Relaxed structures: CdCN2

In CdCN2, every Cd atom was replaced by Mg or Ca. Each began in the structure of CdCN2, and the atoms and the lattice relaxed within its symmetry.

CdCN2 (R-3m), relaxed in optB88-vdW (CP2K):
{"group": "R-3m", "cell": {"a": 3.581, "c": 14.668}, "sites": [["C", "3b", 0, 0, 0.5], ["Cd", "3a", 0, 0, 0], ["N", "6c", 0, 0, 0.4157]]}

MgCN2 (R-3m), relaxed in optB88-vdW (CP2K):
{"group": "R-3m", "cell": {"a": 3.27, "c": 14.216}, "sites": [["C", "3b", 0, 0, 0.5], ["Mg", "3a", 0, 0, 0], ["N", "6c", 0, 0, 0.4133]]}

CaCN2 (R-3m), relaxed in LDA (Quantum ESPRESSO):
{"group": "R-3m", "cell": {"a": 3.592, "c": 14.697}, "sites": [["C", "3b", 0, 0, 0.5], ["Ca", "3a", 0, 0, 0], ["N", "6c", 0, 0, 0.4165]]}

CaCN2 (R-3m), relaxed in optB88-vdW (CP2K):
{"group": "R-3m", "cell": {"a": 3.666, "c": 14.913}, "sites": [["C", "3b", 0, 0, 0.5], ["Ca", "3a", 0, 0, 0], ["N", "6c", 0, 0, 0.4171]]}

CaCN2 (R-3m), held on the lattice of CdCN2, relaxed in LDA (Quantum ESPRESSO):
{"group": "R-3m", "cell": {"a": 3.475, "c": 14.45}, "sites": [["C", "3b", 0, 0, 0.5], ["Ca", "3a", 0, 0, 0], ["N", "6c", 0, 0, 0.4156]]}

CaCN2 (R-3m), held on the lattice of CdCN2, relaxed in optB88-vdW (CP2K):
{"group": "R-3m", "cell": {"a": 3.582, "c": 14.668}, "sites": [["C", "3b", 0, 0, 0.5], ["Ca", "3a", 0, 0, 0], ["N", "6c", 0, 0, 0.4161]]}
